Relaxed structures: Pb7SnSe8

One point defect at a time was put into Pb7SnSe8: Se vacancy (site 3 of 4); Pb vacancy (site 2 of 4). The perfect cell has 32 atoms. Its lattice was held, and the atoms relaxed.

Pb7SnSe8 (P-1), relaxed in HSE06 (our DFT code):
{"group": "P-1", "cell": {"a": 4.35, "b": 9.729, "c": 11.512, "alpha": 90.0, "beta": 100.89, "gamma": 102.92}, "sites": [["Pb", "1a", 0, 0, 0], ["Pb", "2i", 0.2483, 0.6242, 0.8725], ["Pb", "2i", 0.2506, 0.1245, 0.3759], ["Pb", "2i", 0.4999, 0.7488, 0.2499], ["Se", "2i", 0.1231, 0.8081, 0.4378], ["Se", "2i", 0.1262, 0.3134, 0.9391], ["Se", "2i", 0.375, 0.9378, 0.8119], ["Se", "2i", 0.3781, 0.4381, 0.318], ["Sn", "1g", 0, 0.5, 0.5]]}

Pb7SnSe8 (P-1), relaxed in PBEsol (our DFT code):
{"group": "P-1", "cell": {"a": 4.301, "b": 9.62, "c": 11.381, "alpha": 89.99, "beta": 79.11, "gamma": 77.08}, "sites": [["Pb", "1a", 0, 0, 0], ["Pb", "2i", 0.2477, 0.3759, 0.1285], ["Pb", "2i", 0.2492, 0.877, 0.6238], ["Pb", "2i", 0.498, 0.2516, 0.751], ["Se", "2i", 0.1221, 0.1928, 0.5623], ["Se", "2i", 0.1268, 0.6863, 0.0602], ["Se", "2i", 0.3747, 0.0621, 0.1882], ["Se", "2i", 0.3784, 0.5621, 0.6811], ["Sn", "1g", 0, 0.5, 0.5]]}

Pb7SnSe8 (P-1), relaxed in rev-vdW-DF2 (CP2K):
{"group": "P-1", "cell": {"a": 4.391, "b": 9.819, "c": 11.618, "alpha": 90.0, "beta": 100.89, "gamma": 102.92}, "sites": [["Pb", "1a", 0, 0, 0], ["Pb", "2i", 0.2485, 0.6243, 0.8727], ["Pb", "2i", 0.2496, 0.124, 0.3758], ["Pb", "2i", 0.4988, 0.749, 0.2495], ["Se", "2i", 0.123, 0.8088, 0.4378], ["Se", "2i", 0.1261, 0.3132, 0.9388], ["Se", "2i", 0.3748, 0.9378, 0.812], ["Se", "2i", 0.3776, 0.438, 0.3171], ["Sn", "1g", 0, 0.5, 0.5]]}

A neutral Se vacancy (site 3 of 4) in Pb7SnSe8 (P-1), 32-atom cell, relaxed in HSE06 (our DFT code):
31
Lattice="0 -8.7009 0 9.483 -2.1752 0.0001 0.4992 2.1752 11.2937" pbc="T T T"
Se 2.966 -8.716 0.674
Se 2.979 -4.349 0.701
Pb 5.966 -8.703 1.42
Pb 5.974 -4.347 1.429
Se 8.999 -8.691 2.051
Se 8.988 -4.352 2.103
Pb 2.5 -6.51 2.842
Pb 2.494 -2.197 2.849
Se 5.488 -6.525 3.592
Se 5.49 -2.176 3.597
Pb 8.493 -6.543 4.223
Pb 8.494 -2.162 4.221
Se 2.028 -4.356 5.015
Se 2.047 0.001 4.971
Sn 4.991 -0.001 5.649
Sn 5 -4.342 5.661
Se 7.98 -8.702 6.343
Se 7.986 -4.33 6.362
Pb 1.476 -6.599 7.133
Pb 1.509 -2.132 7.099
Se 4.486 -6.529 7.713
Se 4.546 -2.168 7.726
Pb 7.476 -6.516 8.459
Pb 7.552 -2.175 8.477
Se 0.995 -4.352 9.171
Pb 3.922 0.01 9.837
Pb 3.994 -4.358 9.863
Se 6.993 -4.345 10.6
Se 6.928 -0.006 10.582
Pb 0.509 -2.119 11.234
Pb 9.971 -0.046 11.229

A neutral Se vacancy (site 3 of 4) in Pb7SnSe8 (P-1), 32-atom cell, relaxed in PBEsol (our DFT code):
31
Lattice="0 -8.6023 0 9.3765 -2.1506 -0.0007 0.4927 2.1506 11.1654" pbc="T T T"
Se 2.902 -8.622 0.689
Se 2.944 -4.306 0.694
Pb 5.884 -8.6 1.416
Pb 5.903 -4.3 1.43
Se 8.91 -8.593 1.957
Se 8.884 -4.299 2.079
Pb 2.477 -6.436 2.809
Pb 2.469 -2.176 2.816
Se 5.424 -6.451 3.56
Se 5.428 -2.151 3.562
Pb 8.403 -6.471 4.171
Pb 8.416 -2.131 4.163
Se 2.027 -0.004 4.909
Se 1.988 -4.31 5.024
Sn 4.948 -8.6 5.58
Sn 4.963 -4.302 5.601
Se 7.881 -8.596 6.26
Se 7.92 -4.283 6.265
Pb 1.456 -6.514 7.035
Pb 1.505 -2.097 7.041
Se 4.441 -6.453 7.616
Se 4.539 -2.161 7.64
Pb 7.393 -6.436 8.365
Pb 7.445 -2.158 8.378
Se 0.982 -4.302 9.065
Pb 3.892 0.012 9.73
Pb 3.951 -4.316 9.752
Se 6.906 -4.297 10.482
Se 6.798 0.007 10.46
Pb 0.504 -2.088 11.099
Pb 9.832 -0.05 11.088

A neutral Se vacancy (site 3 of 4) in Pb7SnSe8 (P-1), 32-atom cell, relaxed in r2SCAN (our DFT code):
31
Lattice="0 -8.7095 0 9.4921 -2.1774 0.0002 0.4999 2.1774 11.3047" pbc="T T T"
Se 2.965 -8.726 0.679
Se 2.981 -4.354 0.701
Pb 5.972 -8.713 1.424
Pb 5.979 -4.352 1.433
Se 9.007 -8.701 2.042
Se 8.995 -4.356 2.105
Pb 2.501 -6.517 2.846
Pb 2.498 -2.198 2.853
Se 5.492 -6.533 3.599
Se 5.494 -2.177 3.601
Pb 8.506 -6.55 4.227
Pb 8.509 -2.164 4.221
Se 2.027 -4.361 5.031
Se 2.047 0 4.973
Sn 5.004 -8.71 5.654
Sn 5.008 -4.348 5.672
Se 7.981 -8.71 6.347
Se 7.991 -4.336 6.365
Pb 1.479 -6.606 7.14
Pb 1.51 -2.124 7.118
Se 4.491 -6.534 7.717
Se 4.557 -2.173 7.735
Pb 7.485 -6.524 8.469
Pb 7.571 -2.179 8.49
Se 0.995 -4.356 9.18
Pb 3.915 0.007 9.844
Pb 4.001 -4.361 9.872
Se 6.997 -4.35 10.61
Se 6.924 -0.007 10.59
Pb 0.513 -2.109 11.23
Pb 9.98 -0.051 11.237

A neutral Se vacancy (site 3 of 4) in Pb7SnSe8 (P-1), 32-atom cell, relaxed in rev-vdW-DF2 (CP2K):
31
Lattice="0 -8.7814 0 9.5708 -2.1954 0 0.5037 2.1954 11.3975" pbc="T T T"
Se 2.99 -8.797 0.686
Se 3.003 -4.389 0.709
Pb 6.023 -8.786 1.433
Pb 6.028 -4.388 1.442
Se 9.083 -8.772 2.061
Se 9.069 -4.391 2.121
Pb 2.518 -6.571 2.868
Pb 2.516 -2.219 2.877
Se 5.54 -6.584 3.616
Se 5.541 -2.195 3.618
Pb 8.579 -6.605 4.257
Pb 8.579 -2.178 4.251
Se 2.056 0.001 5.013
Se 2.038 -4.397 5.069
Sn 5.048 -4.386 5.713
Sn 5.043 -0.003 5.704
Se 8.059 -8.781 6.4
Se 8.069 -4.37 6.42
Pb 1.485 -6.665 7.203
Pb 1.519 -2.142 7.179
Se 4.527 -6.588 7.791
Se 4.594 -2.187 7.81
Pb 7.546 -6.577 8.538
Pb 7.64 -2.198 8.564
Se 1.005 -4.392 9.257
Pb 3.941 0.007 9.929
Pb 4.033 -4.399 9.96
Se 7.059 -4.386 10.695
Se 6.988 -0.006 10.675
Pb 0.516 -2.124 11.321
Pb 10.058 -0.056 11.325

A neutral Pb vacancy (site 2 of 4) in Pb7SnSe8 (P-1), 32-atom cell, relaxed in HSE06 (our DFT code):
31
Lattice="0 -8.7009 0 9.483 -2.1752 0.0001 0.4992 2.1752 11.2937" pbc="T T T"
Pb 9.44 -6.51 0.007
Pb 9.425 -2.188 0.02
Se 3.071 -8.741 0.595
Se 3.043 -4.298 0.61
Pb 6.026 -8.706 1.306
Pb 6.025 -4.342 1.364
Se 9.069 -8.7 2.1
Se 9.019 -4.316 2.089
Pb 2.484 -2.17 2.823
Pb 2.452 -6.559 2.851
Se 5.487 -6.307 3.77
Se 5.442 -2.376 3.801
Pb 8.479 -2.17 4.312
Pb 8.335 -6.49 4.384
Se 2.316 -4.382 4.925
Se 2.04 0.022 4.883
Sn 4.979 -4.357 5.646
Sn 5.051 -0.093 5.684
Se 7.92 -8.654 6.313
Se 7.613 -4.341 6.29
Pb 1.427 -6.579 7.109
Pb 1.543 -2.161 7.114
Se 4.521 -6.324 7.515
Se 4.419 -2.355 7.474
Pb 7.482 -6.539 8.48
Se 1.007 -4.326 9.121
Se 1.144 -0.023 9.143
Pb 4.031 -4.353 9.843
Pb 3.939 -0.023 9.935
Se 6.97 -4.437 10.708
Se 7.027 0.109 10.711

A neutral Pb vacancy (site 2 of 4) in Pb7SnSe8 (P-1), 32-atom cell, relaxed in PBEsol (our DFT code):
31
Lattice="0 -8.6023 0 9.3765 -2.1506 -0.0007 0.4927 2.1506 11.1654" pbc="T T T"
Se 3.008 -8.616 0.615
Se 2.994 -4.277 0.631
Pb 5.949 -8.635 1.346
Pb 5.95 -4.292 1.375
Se 8.93 -8.603 2.084
Se 8.911 -4.284 2.09
Pb 2.454 -6.457 2.763
Pb 2.465 -2.137 2.768
Se 5.416 -6.335 3.66
Se 5.401 -2.276 3.686
Pb 8.406 -2.138 4.249
Pb 8.341 -6.437 4.312
Se 2.175 -4.319 4.892
Se 2.053 0.016 4.861
Sn 4.947 -4.298 5.592
Sn 4.983 -0.019 5.607
Se 7.637 -4.296 6.248
Se 7.835 -8.584 6.265
Pb 1.388 -6.489 7.006
Pb 1.487 -2.129 6.996
Se 4.452 -6.375 7.524
Se 4.384 -2.224 7.485
Pb 7.395 -6.462 8.398
Se 0.995 -4.288 9.049
Se 1.078 -0.016 9.06
Pb 3.992 -4.278 9.711
Pb 3.921 -0.015 9.716
Se 6.879 -4.378 10.577
Se 6.912 0.061 10.558
Pb 9.826 -4.277 11.15
Pb 9.825 -0.027 11.146

A neutral Pb vacancy (site 2 of 4) in Pb7SnSe8 (P-1), 32-atom cell, relaxed in r2SCAN (our DFT code):
31
Lattice="0 -8.7095 0 9.4921 -2.1774 0.0002 0.4999 2.1774 11.3047" pbc="T T T"
Pb 9.445 -6.514 0.009
Pb 9.434 -2.193 0.018
Se 3.073 -8.748 0.594
Se 3.047 -4.302 0.606
Pb 6.03 -8.717 1.311
Pb 6.028 -4.347 1.365
Se 9.073 -8.708 2.106
Se 9.029 -4.324 2.095
Pb 2.459 -6.562 2.848
Pb 2.485 -2.171 2.826
Se 5.499 -6.327 3.763
Se 5.454 -2.366 3.792
Pb 8.488 -2.172 4.322
Pb 8.362 -6.501 4.393
Se 2.304 -4.385 4.927
Se 2.048 0.023 4.888
Sn 4.989 -4.362 5.657
Sn 5.054 -0.087 5.689
Se 7.927 -8.671 6.328
Se 7.642 -4.34 6.311
Pb 1.416 -6.586 7.118
Pb 1.533 -2.161 7.12
Se 4.525 -6.342 7.527
Se 4.427 -2.344 7.493
Pb 7.488 -6.547 8.492
Se 1.008 -4.331 9.13
Se 1.128 -0.022 9.153
Pb 4.036 -4.354 9.853
Pb 3.944 -0.022 9.929
Se 6.979 -4.434 10.71
Se 7.03 0.098 10.714

A neutral Pb vacancy (site 2 of 4) in Pb7SnSe8 (P-1), 32-atom cell, relaxed in rev-vdW-DF2 (CP2K):
31
Lattice="0 -8.7814 0 9.5708 -2.1954 0 0.5037 2.1954 11.3975" pbc="T T T"
Pb 9.519 -6.568 0.012
Pb 9.51 -2.215 0.017
Se 3.086 -8.808 0.618
Se 3.068 -4.358 0.624
Pb 6.077 -8.793 1.311
Pb 6.071 -4.38 1.38
Se 9.136 -8.78 2.131
Se 9.105 -4.372 2.124
Pb 2.503 -2.183 2.847
Pb 2.48 -6.603 2.856
Se 5.542 -6.422 3.766
Se 5.513 -2.366 3.775
Pb 8.563 -2.187 4.346
Pb 8.475 -6.573 4.431
Se 2.081 0.018 4.937
Se 2.262 -4.414 4.972
Sn 5.047 -4.386 5.701
Sn 5.076 -0.029 5.719
Se 8.019 -8.759 6.395
Se 7.765 -4.371 6.381
Pb 1.424 -6.626 7.174
Pb 1.548 -2.181 7.173
Se 4.568 -6.448 7.622
Se 4.48 -2.327 7.603
Pb 7.555 -6.603 8.564
Se 1.023 -4.376 9.221
Se 1.098 -0.02 9.237
Pb 4.062 -4.378 9.936
Pb 3.948 -0.015 9.986
Se 7.04 -4.464 10.772
Se 7.074 0.072 10.775
